Pd4Sn3Si (R3)

Pd4Sn3Si was modelled from Pd4Ga3Si (R3; itself made from Ni4Ga3Si by substitution) by replacing Ga by Sn.

How was it computed?
We optimised the atoms and lattice with plane-wave PBE in VASP, keeping the symmetry. For comparison we relaxed it with the machine-learned potential PET-MAD-S 1.6.

Computing times, on virtual CPUs of a shared server
Method | k-points | One run
PBE (VASP) | 7×7×7 | 3.4 min on 1 CPU
PET-MAD-S 1.6 | n/a | under 1 s on 1 CPU
One run is the wall time to compute the 8-atom cell from scratch, at fixed geometry with those k-points, plus any analysis of its bands, orbitals and charges, which differs between methods.

A machine-learned potential finds that this structure, once disturbed, distorts and gains at least 31 meV per atom. The density of states is a broadened average over interpolated bands, and can be 20% or more from the value at the Fermi level itself.

What does the calculation predict?
Formation energy (eV/atom): PBE gives −0.369, PET-MAD-S 1.6 gives −0.350
Volume per atom (Å³): PBE gives 18.40, PET-MAD-S 1.6 gives 17.87
Density of states at E_F (states/eV per atom): PBE gives 0.43

It has no band gap in PBE.

What is known of its stability?
At 0 K, PET-MAD-S 1.6 finds almost no stiffness against one strain.

Where are the atoms?
The crystal is trigonal (R3). Its primitive cell in POSCAR format:
Pd4Sn3Si
1.0
3.8425 2.2184 2.8785
-3.8425 2.2184 2.8785
0 -4.4369 2.8785
Si Sn Pd
1 3 4
Direct
0.8305 0.8305 0.8305
0.165 0.6455 0.3281
0.6455 0.3281 0.165
0.3281 0.165 0.6455
0.1103 0.1103 0.1103
0.8524 0.3851 0.6831
0.3851 0.6831 0.8524
0.6831 0.8524 0.3851